Relaxed structures: KAgO2

In KAgO2, every K atom was replaced by Rb or Cs. Each began in the structure of KAgO2, and the atoms and the lattice relaxed within its symmetry.

KAgO2 (Pmmm), relaxed in LDA (VASP):
{"group": "Pmmm", "cell": {"a": 2.943, "b": 3.455, "c": 5.731}, "sites": [["Ag", "1g", 0, 0.5, 0.5], ["K", "1a", 0, 0, 0], ["O", "2t", 0.5, 0.5, 0.2686]]}

KAgO2 (Pmmm), relaxed in N12 (VASP):
{"group": "Pmmm", "cell": {"a": 2.992, "b": 3.64, "c": 5.843}, "sites": [["Ag", "1g", 0, 0.5, 0.5], ["K", "1a", 0, 0, 0], ["O", "2t", 0.5, 0.5, 0.2718]]}

KAgO2 (Pmmm), relaxed in vdW-DF-C09 (SIESTA):
{"group": "Pmmm", "cell": {"a": 3.001, "b": 3.487, "c": 5.823}, "sites": [["Ag", "1g", 0, 0.5, 0.5], ["K", "1a", 0, 0, 0], ["O", "2t", 0.5, 0.5, 0.2651]]}

RbAgO2 (Pmmm), relaxed in LDA (VASP):
{"group": "Pmmm", "cell": {"a": 3.004, "b": 3.642, "c": 5.862}, "sites": [["Ag", "1g", 0, 0.5, 0.5], ["O", "2t", 0.5, 0.5, 0.278], ["Rb", "1a", 0, 0, 0]]}

RbAgO2 (Pmmm), relaxed in N12 (VASP):
{"group": "Pmmm", "cell": {"a": 3.05, "b": 3.847, "c": 5.965}, "sites": [["Ag", "1g", 0, 0.5, 0.5], ["O", "2t", 0.5, 0.5, 0.2797], ["Rb", "1a", 0, 0, 0]]}

RbAgO2 (Pmmm), relaxed in SCAN (VASP):
{"group": "Pmmm", "cell": {"a": 3.037, "b": 3.773, "c": 5.992}, "sites": [["Ag", "1g", 0, 0.5, 0.5], ["O", "2t", 0.5, 0.5, 0.28], ["Rb", "1a", 0, 0, 0]]}

RbAgO2 (Pmmm), relaxed in vdW-DF-C09 (SIESTA):
{"group": "Pmmm", "cell": {"a": 3.063, "b": 3.652, "c": 5.955}, "sites": [["Ag", "1g", 0, 0.5, 0.5], ["O", "2t", 0.5, 0.5, 0.2744], ["Rb", "1a", 0, 0, 0]]}

CsAgO2 (Pmmm), unstable to distortion according to a learned potential, relaxed in PBEsol (Quantum ESPRESSO):
{"group": "Pmmm", "cell": {"a": 3.146, "b": 3.997, "c": 6.033}, "sites": [["Ag", "1g", 0, 0.5, 0.5], ["Cs", "1a", 0, 0, 0], ["O", "2t", 0.5, 0.5, 0.2882]]}

CsAgO2 (Pmmm), unstable to distortion according to a learned potential, relaxed in LDA (VASP):
{"group": "Pmmm", "cell": {"a": 3.121, "b": 3.874, "c": 5.968}, "sites": [["Ag", "1g", 0, 0.5, 0.5], ["Cs", "1a", 0, 0, 0], ["O", "2t", 0.5, 0.5, 0.2885]]}

CsAgO2 (Pmmm), unstable to distortion according to a learned potential, relaxed in N12 (VASP):
{"group": "Pmmm", "cell": {"a": 3.167, "b": 4.101, "c": 6.079}, "sites": [["Ag", "1g", 0, 0.5, 0.5], ["Cs", "1a", 0, 0, 0], ["O", "2t", 0.5, 0.5, 0.29]]}

CsAgO2 (Pmmm), unstable to distortion according to a learned potential, relaxed in SCAN (VASP):
{"group": "Pmmm", "cell": {"a": 3.163, "b": 4.037, "c": 6.116}, "sites": [["Ag", "1g", 0, 0.5, 0.5], ["Cs", "1a", 0, 0, 0], ["O", "2t", 0.5, 0.5, 0.2909]]}

CsAgO2 (Pmmm), unstable to distortion according to a learned potential, relaxed in vdW-DF-C09 (SIESTA) (doubtful: it relaxed to a cell whose proportions differ from the given one's by over 8%):
{"group": "Pmmm", "cell": {"a": 3.172, "b": 3.836, "c": 6.055}, "sites": [["Ag", "1g", 0, 0.5, 0.5], ["Cs", "1a", 0, 0, 0], ["O", "2t", 0.5, 0.5, 0.2842]]}

RbAgO2 (Pmmm), held on the lattice of KAgO2, relaxed in HSE06 (VASP):
{"group": "Pmmm", "cell": {"a": 2.974, "b": 3.668, "c": 5.898}, "sites": [["Ag", "1g", 0, 0.5, 0.5], ["O", "2t", 0.5, 0.5, 0.2779], ["Rb", "1a", 0, 0, 0]]}

RbAgO2 (Pmmm), held on the lattice of KAgO2, relaxed in PBEsol (Quantum ESPRESSO):
{"group": "Pmmm", "cell": {"a": 2.976, "b": 3.578, "c": 5.806}, "sites": [["Ag", "1g", 0, 0.5, 0.5], ["O", "2t", 0.5, 0.5, 0.2732], ["Rb", "1a", 0, 0, 0]]}

RbAgO2 (Pmmm), held on the lattice of KAgO2, relaxed in r2SCAN (VASP):
{"group": "Pmmm", "cell": {"a": 2.987, "b": 3.574, "c": 5.871}, "sites": [["Ag", "1g", 0, 0.5, 0.5], ["O", "2t", 0.5, 0.5, 0.2749], ["Rb", "1a", 0, 0, 0]]}

RbAgO2 (Pmmm), held on the lattice of KAgO2, relaxed in LDA (VASP):
{"group": "Pmmm", "cell": {"a": 2.943, "b": 3.455, "c": 5.731}, "sites": [["Ag", "1g", 0, 0.5, 0.5], ["O", "2t", 0.5, 0.5, 0.2727], ["Rb", "1a", 0, 0, 0]]}

RbAgO2 (Pmmm), held on the lattice of KAgO2, relaxed in N12 (VASP):
{"group": "Pmmm", "cell": {"a": 2.992, "b": 3.64, "c": 5.844}, "sites": [["Ag", "1g", 0, 0.5, 0.5], ["O", "2t", 0.5, 0.5, 0.275], ["Rb", "1a", 0, 0, 0]]}

RbAgO2 (Pmmm), held on the lattice of KAgO2, relaxed in SCAN (VASP):
{"group": "Pmmm", "cell": {"a": 2.975, "b": 3.552, "c": 5.858}, "sites": [["Ag", "1g", 0, 0.5, 0.5], ["O", "2t", 0.5, 0.5, 0.2751], ["Rb", "1a", 0, 0, 0]]}

RbAgO2 (Pmmm), held on the lattice of KAgO2, relaxed in vdW-DF-C09 (SIESTA):
{"group": "Pmmm", "cell": {"a": 3.001, "b": 3.487, "c": 5.823}, "sites": [["Ag", "1g", 0, 0.5, 0.5], ["O", "2t", 0.5, 0.5, 0.2694], ["Rb", "1a", 0, 0, 0]]}
